Relaxed structures: Mg2BeCdS4

One point defect at a time was put into Mg2BeCdS4: Be vacancy (site 1 of 2); Mg-on-Be antisite (site 1 of 2). The perfect cell has 64 atoms. Its lattice was held, and the atoms relaxed.

Mg2BeCdS4 (R3m), relaxed in HSE06:
{"group": "R3m", "cell": {"a": 3.89, "c": 77.593}, "sites": [["Be", "3a", 0, 0, 0.121], ["Be", "3a", 0, 0, 0.7533], ["Cd", "3a", 0, 0, 0.2504], ["Cd", "3a", 0, 0, 0.4945], ["Mg", "3a", 0, 0, 0.0041], ["Mg", "3a", 0, 0, 0.3805], ["Mg", "3a", 0, 0, 0.6277], ["Mg", "3a", 0, 0, 0.8718], ["S", "3a", 0, 0, 0.0354], ["S", "3a", 0, 0, 0.1476], ["S", "3a", 0, 0, 0.2828], ["S", "3a", 0, 0, 0.412], ["S", "3a", 0, 0, 0.5269], ["S", "3a", 0, 0, 0.659], ["S", "3a", 0, 0, 0.78], ["S", "3a", 0, 0, 0.9031]]}

A neutral Be vacancy (site 1 of 2) in Mg2BeCdS4 (R3m), 64-atom cell, spin-polarized, relaxed in HSE06:
{"group": "R3m", "cell": {"a": 7.781, "c": 77.593}, "sites": [["Be", "3a", 0, 0, 0.6214], ["Be", "9b", 0.0038, 0.5019, 0.2545], ["Be", "9b", 0.176, 0.3521, 0.9546], ["Cd", "3a", 0, 0, 0.7498], ["Cd", "3a", 0, 0, 0.9941], ["Cd", "9b", 0.0006, 0.5003, 0.7505], ["Cd", "9b", 0.0006, 0.5003, 0.9949], ["Mg", "3a", 0, 0, 0.1279], ["Mg", "3a", 0, 0, 0.372], ["Mg", "3a", 0, 0, 0.5022], ["Mg", "3a", 0, 0, 0.8813], ["Mg", "9b", 0.001, 0.5005, 0.5042], ["Mg", "9b", 0.1674, 0.3348, 0.705], ["Mg", "9b", 0.1677, 0.3354, 0.4606], ["Mg", "9b", 0.1705, 0.341, 0.2128], ["S", "3a", 0, 0, 0.0267], ["S", "3a", 0, 0, 0.1594], ["S", "3a", 0, 0, 0.2797], ["S", "3a", 0, 0, 0.4034], ["S", "3a", 0, 0, 0.5332], ["S", "3a", 0, 0, 0.6481], ["S", "3a", 0, 0, 0.7823], ["S", "3a", 0, 0, 0.9127], ["S", "9b", 0.0004, 0.5002, 0.0273], ["S", "9b", 0.0009, 0.5004, 0.7829], ["S", "9b", 0.0013, 0.5007, 0.5357], ["S", "9b", 0.004, 0.502, 0.2807], ["S", "9b", 0.1675, 0.3351, 0.7364], ["S", "9b", 0.1677, 0.3353, 0.9812], ["S", "9b", 0.1687, 0.3374, 0.492], ["S", "9b", 0.1991, 0.3982, 0.2442]]}

A neutral Be vacancy (site 1 of 2) in Mg2BeCdS4 (R3m), 64-atom cell, spin-polarized, relaxed in PBEsol:
{"group": "R3m", "cell": {"a": 7.738, "c": 77.329}, "sites": [["Be", "3a", 0, 0, 0.3786], ["Be", "9b", 0.0055, 0.5027, 0.3792], ["Be", "9b", 0.17, 0.34, 0.0792], ["Cd", "3a", 0, 0, 0.006], ["Cd", "3a", 0, 0, 0.2502], ["Cd", "9b", 0.167, 0.334, 0.5829], ["Cd", "9b", 0.167, 0.334, 0.3386], ["Mg", "3a", 0, 0, 0.1185], ["Mg", "3a", 0, 0, 0.4972], ["Mg", "3a", 0, 0, 0.628], ["Mg", "3a", 0, 0, 0.8723], ["Mg", "9b", 0.0014, 0.5007, 0.6284], ["Mg", "9b", 0.0018, 0.5009, 0.8728], ["Mg", "9b", 0.0059, 0.5029, 0.1197], ["Mg", "9b", 0.167, 0.334, 0.829], ["S", "3a", 0, 0, 0.0871], ["S", "3a", 0, 0, 0.2181], ["S", "3a", 0, 0, 0.3519], ["S", "3a", 0, 0, 0.4661], ["S", "3a", 0, 0, 0.5967], ["S", "3a", 0, 0, 0.7197], ["S", "3a", 0, 0, 0.8408], ["S", "3a", 0, 0, 0.9737], ["S", "9b", 0.0017, 0.5008, 0.597], ["S", "9b", 0.0024, 0.5012, 0.3524], ["S", "9b", 0.0035, 0.5017, 0.8414], ["S", "9b", 0.0518, 0.5259, 0.0883], ["S", "9b", 0.167, 0.3339, 0.3065], ["S", "9b", 0.167, 0.3341, 0.0526], ["S", "9b", 0.1671, 0.3341, 0.7975], ["S", "9b", 0.1671, 0.3341, 0.5508]]}

A neutral Be vacancy (site 1 of 2) in Mg2BeCdS4 (R3m), 64-atom cell, spin-polarized, relaxed in r2SCAN:
{"group": "R3m", "cell": {"a": 7.782, "c": 77.641}, "sites": [["Be", "3a", 0, 0, 0.3785], ["Be", "9b", 0.0089, 0.5044, 0.379], ["Be", "9b", 0.1699, 0.3399, 0.0793], ["Cd", "3a", 0, 0, 0.0057], ["Cd", "3a", 0, 0, 0.25], ["Cd", "9b", 0.167, 0.334, 0.5828], ["Cd", "9b", 0.167, 0.3341, 0.3384], ["Mg", "3a", 0, 0, 0.1189], ["Mg", "3a", 0, 0, 0.4973], ["Mg", "3a", 0, 0, 0.6279], ["Mg", "3a", 0, 0, 0.8721], ["Mg", "9b", 0.0012, 0.5006, 0.6282], ["Mg", "9b", 0.0017, 0.5008, 0.8726], ["Mg", "9b", 0.0056, 0.5028, 0.1202], ["Mg", "9b", 0.167, 0.3341, 0.8292], ["S", "3a", 0, 0, 0.0876], ["S", "3a", 0, 0, 0.2176], ["S", "3a", 0, 0, 0.3518], ["S", "3a", 0, 0, 0.4663], ["S", "3a", 0, 0, 0.5966], ["S", "3a", 0, 0, 0.7199], ["S", "3a", 0, 0, 0.8407], ["S", "3a", 0, 0, 0.9733], ["S", "9b", 0.0015, 0.5007, 0.597], ["S", "9b", 0.002, 0.501, 0.3523], ["S", "9b", 0.0032, 0.5016, 0.8413], ["S", "9b", 0.0541, 0.5271, 0.0889], ["S", "9b", 0.1669, 0.3338, 0.3061], ["S", "9b", 0.167, 0.3341, 0.5504], ["S", "9b", 0.1671, 0.3343, 0.7977], ["S", "9b", 0.1675, 0.335, 0.0528]]}

A neutral Mg-on-Be antisite (site 1 of 2) in Mg2BeCdS4 (R3m), 64-atom cell, relaxed in HSE06:
{"group": "R3m", "cell": {"a": 7.781, "c": 77.593}, "sites": [["Be", "3a", 0, 0, 0.6212], ["Be", "9b", 0.0091, 0.5046, 0.2532], ["Be", "9b", 0.1669, 0.3337, 0.955], ["Cd", "3a", 0, 0, 0.7503], ["Cd", "3a", 0, 0, 0.9957], ["Cd", "9b", 0.1667, 0.3334, 0.3281], ["Cd", "9b", 0.1667, 0.3335, 0.0838], ["Mg", "3a", 0, 0, 0.1277], ["Mg", "3a", 0, 0, 0.2517], ["Mg", "3a", 0, 0, 0.3719], ["Mg", "3a", 0, 0, 0.5027], ["Mg", "3a", 0, 0, 0.8808], ["Mg", "9b", 0.0003, 0.5002, 0.504], ["Mg", "9b", 0.0015, 0.5008, 0.372], ["Mg", "9b", 0.1671, 0.3342, 0.4607], ["Mg", "9b", 0.1701, 0.3402, 0.2129], ["S", "3a", 0, 0, 0.0278], ["S", "3a", 0, 0, 0.1591], ["S", "3a", 0, 0, 0.2825], ["S", "3a", 0, 0, 0.4032], ["S", "3a", 0, 0, 0.5337], ["S", "3a", 0, 0, 0.6478], ["S", "3a", 0, 0, 0.7826], ["S", "3a", 0, 0, 0.9121], ["S", "9b", 0.0004, 0.5002, 0.7828], ["S", "9b", 0.0005, 0.5002, 0.5354], ["S", "9b", 0.0014, 0.5007, 0.2801], ["S", "9b", 0.0039, 0.5019, 0.6483], ["S", "9b", 0.1667, 0.3334, 0.3605], ["S", "9b", 0.1667, 0.3335, 0.7366], ["S", "9b", 0.168, 0.3361, 0.492], ["S", "9b", 0.1806, 0.3613, 0.2443]]}

A neutral Mg-on-Be antisite (site 1 of 2) in Mg2BeCdS4 (R3m), 64-atom cell, relaxed in PBEsol:
{"group": "R3m", "cell": {"a": 7.738, "c": 77.329}, "sites": [["Be", "3a", 0, 0, 0.3788], ["Be", "9b", 0.1668, 0.3336, 0.7116], ["Be", "9b", 0.1706, 0.3412, 0.08], ["Cd", "3a", 0, 0, 0.0042], ["Cd", "3a", 0, 0, 0.2498], ["Cd", "9b", 0.0002, 0.5001, 0.2497], ["Cd", "9b", 0.1667, 0.3334, 0.3386], ["Mg", "3a", 0, 0, 0.1189], ["Mg", "3a", 0, 0, 0.4975], ["Mg", "3a", 0, 0, 0.6282], ["Mg", "3a", 0, 0, 0.7481], ["Mg", "3a", 0, 0, 0.8725], ["Mg", "9b", 0.001, 0.5005, 0.8728], ["Mg", "9b", 0.0073, 0.5037, 0.1202], ["Mg", "9b", 0.1669, 0.3337, 0.8293], ["Mg", "9b", 0.1676, 0.3352, 0.9614], ["S", "3a", 0, 0, 0.0875], ["S", "3a", 0, 0, 0.2178], ["S", "3a", 0, 0, 0.3521], ["S", "3a", 0, 0, 0.4664], ["S", "3a", 0, 0, 0.5968], ["S", "3a", 0, 0, 0.7172], ["S", "3a", 0, 0, 0.841], ["S", "3a", 0, 0, 0.9723], ["S", "9b", 0, 0.5, 0.9731], ["S", "9b", 0.0003, 0.5001, 0.5968], ["S", "9b", 0.0033, 0.5017, 0.8415], ["S", "9b", 0.0291, 0.5145, 0.0887], ["S", "9b", 0.1669, 0.3339, 0.5509], ["S", "9b", 0.167, 0.3339, 0.7978], ["S", "9b", 0.1672, 0.3343, 0.053], ["S", "9b", 0.1688, 0.3376, 0.6849]]}

A neutral Mg-on-Be antisite (site 1 of 2) in Mg2BeCdS4 (R3m), 64-atom cell, relaxed in r2SCAN:
{"group": "R3m", "cell": {"a": 7.782, "c": 77.641}, "sites": [["Be", "3a", 0, 0, 0.3788], ["Be", "9b", 0.0005, 0.5002, 0.3782], ["Be", "9b", 0.1711, 0.3421, 0.0802], ["Cd", "3a", 0, 0, 0.0041], ["Cd", "3a", 0, 0, 0.2496], ["Cd", "9b", 0, 0.5, 0.0051], ["Cd", "9b", 0.0002, 0.5001, 0.2495], ["Mg", "3a", 0, 0, 0.1193], ["Mg", "3a", 0, 0, 0.4974], ["Mg", "3a", 0, 0, 0.6281], ["Mg", "3a", 0, 0, 0.7483], ["Mg", "3a", 0, 0, 0.8723], ["Mg", "9b", 0.0009, 0.5004, 0.8726], ["Mg", "9b", 0.0067, 0.5034, 0.1205], ["Mg", "9b", 0.1668, 0.3337, 0.8294], ["Mg", "9b", 0.1675, 0.3349, 0.9613], ["S", "3a", 0, 0, 0.0881], ["S", "3a", 0, 0, 0.2174], ["S", "3a", 0, 0, 0.3521], ["S", "3a", 0, 0, 0.4664], ["S", "3a", 0, 0, 0.5968], ["S", "3a", 0, 0, 0.7176], ["S", "3a", 0, 0, 0.841], ["S", "3a", 0, 0, 0.9721], ["S", "9b", 0.0001, 0.5, 0.9728], ["S", "9b", 0.0001, 0.5001, 0.5967], ["S", "9b", 0.0027, 0.5013, 0.8414], ["S", "9b", 0.0272, 0.5136, 0.0892], ["S", "9b", 0.1669, 0.3337, 0.5505], ["S", "9b", 0.1669, 0.3338, 0.798], ["S", "9b", 0.1673, 0.3347, 0.0533], ["S", "9b", 0.1687, 0.3374, 0.685]]}
